Crystal record: ScPt5Si (P4/mmm)

The starting structure is a calculated one from the Alexandria database (agm005800933).

We optimised the atoms and lattice with plane-wave r2SCAN, keeping the symmetry. For comparison we relaxed it with PBEsol.

Computing times, on virtual CPUs of a shared AMD EPYC server
Method | k-points | One run
r2SCAN | 9×9×5 | 37 s on 1 CPU
PBEsol | 9×9×5 | 26 s on 1 CPU
r2SCAN+SOC | 9×9×5 | 64 s on 1 CPU
HSE06 | 7×7×4 | 37 s on 4 CPUs
One run is the wall time to compute the 7-atom cell from scratch, at fixed geometry with those k-points, plus any analysis of its bands, orbitals and charges, which differs between methods.

The resistivity is only the part that phonons cause in a perfect, ordered crystal, by the Boltzmann equation with harmonic phonons and no thermal expansion. In tests, half of 74 compounds measured 1.1 to 2 times r2SCAN's value, or 1.2 to 2.1 times PBEsol's, in part from their defects. A quarter measured more, carbides often several times as much, and a few about a third less than was computed. Spin-orbit coupling is left out, and can matter with Pt: in tests with Ta, W, Re, Ir and Pt, leaving it out put the resistivity 4 to 36% low. The mean over directions is the inverse of the mean conductivity, and is near a polycrystal's value.

data_ScPt5Si
_symmetry_space_group_name_H-M 'P4/mmm'
_symmetry_Int_Tables_number 123
_cell_length_a 3.949
_cell_length_b 3.949
_cell_length_c 7.022
_cell_angle_alpha 90
_cell_angle_beta 90
_cell_angle_gamma 90
loop_
_atom_site_label
_atom_site_fract_x
_atom_site_fract_y
_atom_site_fract_z
Si1 0.5 0.5 0.5
Sc1 0 0 0
Pt1 0.5 0.5 0
Pt2 0 0.5 0.2918

Property | Method and value
Formation energy (eV/atom) | r2SCAN gives −1.024, PBEsol gives −0.968
Volume per atom (Å³) | r2SCAN gives 15.64, PBEsol gives 15.40
Resistivity from phonons at 300 K (mean over directions), in μΩ cm | r2SCAN gives 9.8, PBEsol gives 11.3
Bulk modulus (GPa) | PBEsol gives 229

It has no band gap in r2SCAN, and the states at the Fermi level are mainly Pt d. It has none in HSE06 either.

At 0 K, r2SCAN finds no imaginary vibration in a supercell of 126 atoms.